Relaxed structures: Hf3Ti2C5

One point defect at a time was put into Hf3Ti2C5: C vacancy (site 3 of 3); Hf vacancy (site 2 of 2). The perfect cell has 30 atoms. Its lattice was held, and the atoms relaxed.

Hf3Ti2C5 (Immm), relaxed in r2SCAN:
{"group": "Immm", "cell": {"a": 3.204, "b": 4.531, "c": 16.005}, "sites": [["C", "2b", 0, 0.5, 0.5], ["C", "4j", 0, 0.5, 0.0998], ["C", "4j", 0, 0.5, 0.3039], ["Hf", "2c", 0, 0, 0.5], ["Hf", "4i", 0, 0, 0.3005], ["Ti", "4i", 0, 0, 0.0986]]}

Hf3Ti2C5 (Immm), relaxed in PBEsol:
{"group": "Immm", "cell": {"a": 3.18, "b": 4.496, "c": 15.882}, "sites": [["C", "2b", 0, 0.5, 0.5], ["C", "4j", 0, 0.5, 0.0998], ["C", "4j", 0, 0.5, 0.3041], ["Hf", "2c", 0, 0, 0.5], ["Hf", "4i", 0, 0, 0.3003], ["Ti", "4i", 0, 0, 0.0986]]}

A neutral C vacancy (site 3 of 3) in Hf3Ti2C5 (Immm), 30-atom cell, relaxed in r2SCAN:
{"group": "C2/m", "cell": {"a": 5.549, "b": 16.005, "c": 7.848, "beta": 90.0}, "sites": [["C", "4g", 0, 0.0993, 0], ["C", "4g", 0, 0.3059, 0], ["C", "4i", 0.1629, 0, 0.3311], ["C", "8j", 0.1623, 0.4002, 0.3309], ["C", "8j", 0.1684, 0.1949, 0.3327], ["Hf", "2d", 0, 0.5, 0.5], ["Hf", "4h", 0, 0.2999, 0.5], ["Hf", "4i", 0.1556, 0, 0.8289], ["Hf", "8j", 0.1719, 0.1981, 0.8349], ["Ti", "4h", 0, 0.0988, 0.5], ["Ti", "8j", 0.1753, 0.3947, 0.8209]]}

A neutral C vacancy (site 3 of 3) in Hf3Ti2C5 (Immm), 30-atom cell, relaxed in PBEsol:
{"group": "C2/m", "cell": {"a": 5.507, "b": 15.882, "c": 7.79, "beta": 90.02}, "sites": [["C", "4h", 0, 0.1938, 0.5], ["C", "4h", 0, 0.4007, 0.5], ["C", "4i", 0.163, 0.5, 0.8308], ["C", "8j", 0.1626, 0.0998, 0.8311], ["C", "8j", 0.168, 0.3052, 0.8327], ["Hf", "2a", 0, 0, 0], ["Hf", "4g", 0, 0.2002, 0], ["Hf", "4i", 0.1572, 0.5, 0.3295], ["Hf", "8j", 0.1715, 0.3015, 0.3345], ["Ti", "4g", 0, 0.4012, 0], ["Ti", "8j", 0.1754, 0.1048, 0.3214]]}

A neutral Hf vacancy (site 2 of 2) in Hf3Ti2C5 (Immm), 30-atom cell, relaxed in r2SCAN:
{"group": "C2/m", "cell": {"a": 5.549, "b": 16.005, "c": 7.848, "beta": 90.0}, "sites": [["C", "2c", 0, 0, 0.5], ["C", "4h", 0, 0.1979, 0.5], ["C", "4h", 0, 0.4003, 0.5], ["C", "4i", 0.1549, 0.5, 0.8315], ["C", "8j", 0.1677, 0.1028, 0.8261], ["C", "8j", 0.1696, 0.3056, 0.8344], ["Hf", "4g", 0, 0.1955, 0], ["Hf", "4i", 0.1741, 0.5, 0.3314], ["Hf", "8j", 0.1649, 0.3006, 0.3339], ["Ti", "4g", 0, 0.4037, 0], ["Ti", "8j", 0.1663, 0.0974, 0.3244]]}

A neutral Hf vacancy (site 2 of 2) in Hf3Ti2C5 (Immm), 30-atom cell, relaxed in PBEsol:
{"group": "C2/m", "cell": {"a": 5.507, "b": 15.882, "c": 7.79, "beta": 90.02}, "sites": [["C", "2b", 0, 0.5, 0], ["C", "4g", 0, 0.0996, 0], ["C", "4g", 0, 0.3027, 0], ["C", "4i", 0.1586, 0, 0.3323], ["C", "8j", 0.1678, 0.3981, 0.328], ["C", "8j", 0.1689, 0.1946, 0.3344], ["Hf", "4h", 0, 0.3038, 0.5], ["Hf", "4i", 0.1727, 0, 0.8314], ["Hf", "8j", 0.1652, 0.1996, 0.8335], ["Ti", "4h", 0, 0.0965, 0.5], ["Ti", "8j", 0.1663, 0.4026, 0.8259]]}
